Relaxed structures: Sn2S3Se

One point defect at a time was put into a sheet of Sn2S3Se: Se-on-S antisite (site 1 of 3); Se vacancy. The perfect cell has 36 atoms. Its lattice was held, and the atoms relaxed.

A sheet of Sn2S3Se, relaxed in r2SCAN:
36
Lattice="0 -12.8446 0 11.1434 0 0 0 0 16.2566" pbc="T T F"
Se 0 -5.365 6.501
Se 3.714 -5.365 6.501
Se 7.429 -5.365 6.501
S 1.857 -2.092 6.643
S 5.572 -2.092 6.643
S 9.286 -2.092 6.643
S 0 -11.765 6.689
S 3.714 -11.765 6.689
S 7.429 -11.765 6.689
S 1.857 -8.602 6.722
S 5.572 -8.602 6.722
S 9.286 -8.602 6.722
Sn 1.857 -6.422 8.128
Sn 5.572 -6.422 8.128
Sn 9.286 -6.422 8.128
Sn 0 -3.176 8.088
Sn 3.714 -3.176 8.088
Sn 7.429 -3.176 8.088
Sn 1.857 0 8.128
Sn 5.572 0 8.128
Sn 9.286 0 8.128
Sn 0 -9.669 8.169
Sn 3.714 -9.669 8.169
Sn 7.429 -9.669 8.169
S 1.857 -4.242 9.534
S 5.572 -4.242 9.534
S 9.286 -4.242 9.534
S 1.857 -10.753 9.613
S 5.572 -10.753 9.613
S 9.286 -10.753 9.613
S 0 -1.08 9.567
S 3.714 -1.08 9.567
S 7.429 -1.08 9.567
Se 0 -7.479 9.756
Se 3.714 -7.479 9.756
Se 7.429 -7.479 9.756

A neutral Se-on-S antisite (site 1 of 3) in a sheet of Sn2S3Se, 36-atom cell, relaxed in r2SCAN:
36
Lattice="0 -12.8446 0 11.1434 0 0 0 0 16.2566" pbc="T T F"
Se 0.009 -5.361 6.518
Se 3.705 -5.361 6.518
Se 7.429 -5.366 6.493
S 5.569 -2.095 6.637
S 9.289 -2.095 6.637
S 0.002 -11.767 6.674
S 3.713 -11.767 6.674
S 7.429 -11.764 6.667
S 1.857 -8.601 6.715
S 5.57 -8.598 6.707
S 9.288 -8.598 6.707
S 1.857 -2.101 6.659
Sn 5.577 -12.838 8.113
Sn 9.281 -12.838 8.113
Sn 7.429 -9.664 8.148
Sn 1.857 -6.447 8.145
Sn 5.571 -6.422 8.125
Sn 9.286 -6.422 8.125
Sn 3.732 -3.165 8.104
Sn 7.429 -3.178 8.08
Sn 11.125 -3.165 8.104
Sn 1.857 0.001 8.123
Sn 3.719 -9.675 8.154
Sn 11.139 -9.675 8.154
S 5.591 -4.242 9.537
S 9.267 -4.242 9.537
S 1.857 -10.753 9.6
S 5.581 -10.751 9.596
S 9.277 -10.751 9.596
S 3.729 -1.055 9.565
S 7.429 -1.077 9.552
S 11.129 -1.055 9.565
Se 7.429 -7.481 9.746
Se 1.857 -4.241 9.715
Se 3.727 -7.507 9.756
Se 11.131 -7.507 9.756

A neutral Se-on-S antisite (site 1 of 3) in a sheet of Sn2S3Se, 36-atom cell, relaxed in PBEsol:
36
Lattice="0 -12.7524 0 11.0439 0 0 0 0 16.2566" pbc="T T F"
Se 0.01 -5.324 6.503
Se 3.671 -5.324 6.503
Se 7.363 -5.331 6.479
S 1.841 -2.087 6.643
S 5.519 -2.08 6.621
S 9.206 -2.08 6.621
S 0.002 -11.681 6.663
S 3.679 -11.681 6.663
S 7.363 -11.676 6.656
S 1.841 -8.538 6.704
S 5.52 -8.533 6.696
S 9.205 -8.533 6.696
Sn 5.527 -12.746 8.112
Sn 9.198 -12.746 8.112
Sn 1.841 -6.4 8.144
Sn 5.521 -6.375 8.126
Sn 9.204 -6.375 8.126
Sn 7.363 -3.158 8.075
Sn 3.698 -3.146 8.099
Sn 11.027 -3.146 8.099
Sn 1.841 0 8.124
Sn 3.686 -9.603 8.159
Sn 7.363 -9.591 8.153
Sn 11.039 -9.603 8.159
S 5.54 -4.213 9.549
S 9.185 -4.213 9.549
S 1.841 -10.674 9.616
S 5.531 -10.674 9.612
S 9.194 -10.674 9.612
S 3.696 -1.05 9.577
S 7.363 -1.072 9.564
S 11.029 -1.05 9.577
Se 1.841 -4.212 9.725
Se 3.693 -7.451 9.771
Se 11.032 -7.451 9.771
Se 7.363 -7.425 9.761

A neutral Se vacancy in a sheet of Sn2S3Se, 36-atom cell, relaxed in r2SCAN:
35
Lattice="0 -12.8446 0 11.1434 0 0 0 0 16.2566" pbc="T T F"
Se 7.199 -5.204 6.297
S 9.325 -8.832 6.513
S 7.394 -11.826 6.638
S 5.515 -8.609 6.638
Se 3.441 -5.406 6.646
S 0.014 -11.81 6.734
S 3.666 -11.797 6.693
S 5.477 -2.101 6.674
S 9.355 -2.117 6.731
S 1.856 -8.537 6.797
S 1.707 -2.185 6.836
Sn 9.483 -6.355 7.598
Sn 7.454 -9.639 8.017
Sn 5.626 -6.413 8.026
Sn 9.229 -12.803 8.14
Sn 7.404 -3.195 8.071
Sn 5.551 -0.009 8.123
Sn 1.845 -12.817 8.21
Sn 3.728 -9.695 8.155
Sn 11.115 -9.66 8.152
Sn 3.669 -3.189 8.179
Sn 1.98 -6.574 8.519
Sn 11.046 -2.969 8.5
Se 7.666 -7.361 9.427
S 5.612 -10.722 9.549
S 5.549 -4.281 9.528
S 1.872 -10.719 9.63
S 9.23 -10.716 9.582
S 9.218 -4.201 9.571
S 3.69 -1.073 9.625
S 7.39 -1.082 9.557
S 1.761 -4.266 9.671
Se 11.141 -7.553 9.809
S 11.099 -0.888 9.773
Se 3.945 -7.55 9.859

A neutral Se vacancy in a sheet of Sn2S3Se, 36-atom cell, relaxed in PBEsol:
35
Lattice="0 -12.7524 0 11.0439 0 0 0 0 16.2566" pbc="T T F"
Se 7.134 -5.166 6.281
S 9.239 -8.771 6.496
S 7.328 -11.742 6.628
S 5.463 -8.549 6.626
Se 3.416 -5.371 6.635
S 0.01 -11.723 6.718
S 3.63 -11.708 6.682
S 5.431 -2.091 6.661
S 9.282 -2.111 6.72
S 1.836 -8.461 6.783
S 1.691 -2.178 6.825
Sn 9.406 -6.303 7.606
Sn 7.385 -9.567 8.021
Sn 5.575 -6.369 8.026
Sn 9.148 -12.713 8.141
Sn 11.01 -9.587 8.149
Sn 7.34 -3.178 8.066
Sn 5.502 -0.009 8.126
Sn 1.826 -12.724 8.208
Sn 3.689 -9.62 8.157
Sn 3.642 -3.168 8.181
Sn 1.955 -6.519 8.514
Sn 10.952 -2.955 8.497
Se 7.617 -7.296 9.439
S 5.506 -4.258 9.543
S 1.844 -10.63 9.642
S 5.564 -10.639 9.564
S 9.143 -10.636 9.594
S 9.135 -4.206 9.573
S 3.659 -1.062 9.638
S 7.33 -1.086 9.57
S 1.757 -4.231 9.691
Se 11.011 -7.485 9.812
S 10.996 -0.878 9.784
Se 3.914 -7.498 9.871
